Relaxed structures: Ge2BiSbS5

A uniaxial stress strained Ge2BiSbS5 along [001]. Positive strain is tensile. Indices refer to the conventional cell of the ordered crystal (Cm). The atoms and the rest of the lattice relaxed, so that the only stress is the imposed one.

Ge2BiSbS5 (Cm), -0.5% uniaxial strain along [001], relaxed in r2SCAN (VASP):
{"group": "Cm", "cell": {"a": 12.366, "b": 5.517, "c": 8.65, "beta": 130.7}, "sites": [["Bi", "2a", 0.1806, 0.5, 0.778], ["Ge", "2a", 0.0622, 0, 0.3372], ["Ge", "2a", 0.4843, 0, 0.9674], ["S", "2a", 0.0085, 0, 0.0221], ["S", "2a", 0.0756, 0.5, 0.3787], ["S", "2a", 0.2402, 0, 0.8539], ["S", "2a", 0.3132, 0.5, 0.2037], ["S", "2a", 0.4199, 0, 0.6369], ["Sb", "2a", 0.3154, 0, 0.2221]]}

Ge2BiSbS5 (Cm), -0.5% uniaxial strain along [001], relaxed in PBEsol (GPAW):
{"group": "Cm", "cell": {"a": 12.172, "b": 5.447, "c": 8.567, "beta": 133.22}, "sites": [["Bi", "2a", 0.1829, 0.5, 0.7845], ["Ge", "2a", 0.0854, 0, 0.3674], ["Ge", "2a", 0.4869, 0, 0.9781], ["S", "2a", 0.0096, 0, 0.0212], ["S", "2a", 0.0875, 0.5, 0.3814], ["S", "2a", 0.2258, 0, 0.8264], ["S", "2a", 0.3112, 0.5, 0.2094], ["S", "2a", 0.3993, 0, 0.6093], ["Sb", "2a", 0.3113, 0, 0.2223]]}

Ge2BiSbS5 (Cm), -1% uniaxial strain along [001], relaxed in r2SCAN (VASP):
{"group": "Cm", "cell": {"a": 12.334, "b": 5.516, "c": 8.607, "beta": 130.38}, "sites": [["Bi", "2a", 0.1811, 0.5, 0.7777], ["Ge", "2a", 0.0615, 0, 0.3371], ["Ge", "2a", 0.4841, 0, 0.9679], ["S", "2a", 0.0087, 0, 0.0214], ["S", "2a", 0.075, 0.5, 0.3773], ["S", "2a", 0.2405, 0, 0.8537], ["S", "2a", 0.3133, 0.5, 0.2045], ["S", "2a", 0.4206, 0, 0.6368], ["Sb", "2a", 0.3152, 0, 0.2235]]}

Ge2BiSbS5 (Cm), -1% uniaxial strain along [001], relaxed in PBEsol (GPAW):
{"group": "Cm", "cell": {"a": 12.13, "b": 5.449, "c": 8.524, "beta": 132.9}, "sites": [["Bi", "2a", 0.1828, 0.5, 0.7839], ["Ge", "2a", 0.0844, 0, 0.3667], ["Ge", "2a", 0.4871, 0, 0.9782], ["S", "2a", 0.0098, 0, 0.0204], ["S", "2a", 0.0876, 0.5, 0.3808], ["S", "2a", 0.226, 0, 0.8268], ["S", "2a", 0.3115, 0.5, 0.2105], ["S", "2a", 0.3998, 0, 0.6103], ["Sb", "2a", 0.311, 0, 0.2222]]}

Ge2BiSbS5 (Cm), -1.5% uniaxial strain along [001], relaxed in r2SCAN (VASP):
{"group": "Cm", "cell": {"a": 12.3, "b": 5.517, "c": 8.564, "beta": 130.02}, "sites": [["Bi", "2a", 0.1815, 0.5, 0.7772], ["Ge", "2a", 0.0606, 0, 0.3368], ["Ge", "2a", 0.4842, 0, 0.9686], ["S", "2a", 0.009, 0, 0.0208], ["S", "2a", 0.0744, 0.5, 0.376], ["S", "2a", 0.2409, 0, 0.8539], ["S", "2a", 0.3131, 0.5, 0.2051], ["S", "2a", 0.4214, 0, 0.6373], ["Sb", "2a", 0.3149, 0, 0.2243]]}

Ge2BiSbS5 (Cm), -1.5% uniaxial strain along [001], relaxed in PBEsol (GPAW):
{"group": "Cm", "cell": {"a": 12.089, "b": 5.451, "c": 8.481, "beta": 132.57}, "sites": [["Bi", "2a", 0.1828, 0.5, 0.7835], ["Ge", "2a", 0.0834, 0, 0.3661], ["Ge", "2a", 0.4872, 0, 0.9784], ["S", "2a", 0.0099, 0, 0.0196], ["S", "2a", 0.0876, 0.5, 0.3802], ["S", "2a", 0.2262, 0, 0.8272], ["S", "2a", 0.3118, 0.5, 0.2117], ["S", "2a", 0.4003, 0, 0.6112], ["Sb", "2a", 0.3108, 0, 0.2221]]}

Ge2BiSbS5 (Cm), -1.5% uniaxial strain along [001], other dimensions held, relaxed in r2SCAN (VASP):
{"group": "Cm", "cell": {"a": 12.306, "b": 5.517, "c": 8.562, "beta": 130.53}, "sites": [["Bi", "2a", 0.1818, 0.5, 0.7787], ["Ge", "2a", 0.0626, 0, 0.339], ["Ge", "2a", 0.4832, 0, 0.9679], ["S", "2a", 0.0084, 0, 0.0201], ["S", "2a", 0.0759, 0.5, 0.3772], ["S", "2a", 0.2392, 0, 0.8505], ["S", "2a", 0.3143, 0.5, 0.2078], ["S", "2a", 0.4194, 0, 0.634], ["Sb", "2a", 0.3152, 0, 0.2249]]}

Ge2BiSbS5 (Cm), -1.5% uniaxial strain along [001], other dimensions held, relaxed in PBEsol (GPAW):
{"group": "Cm", "cell": {"a": 12.128, "b": 5.445, "c": 8.481, "beta": 133.11}, "sites": [["Bi", "2a", 0.1836, 0.5, 0.7859], ["Ge", "2a", 0.0863, 0, 0.369], ["Ge", "2a", 0.4875, 0, 0.9796], ["S", "2a", 0.0087, 0, 0.0176], ["S", "2a", 0.0878, 0.5, 0.3807], ["S", "2a", 0.2247, 0, 0.8233], ["S", "2a", 0.3124, 0.5, 0.2138], ["S", "2a", 0.3986, 0, 0.6086], ["Sb", "2a", 0.3104, 0, 0.2215]]}
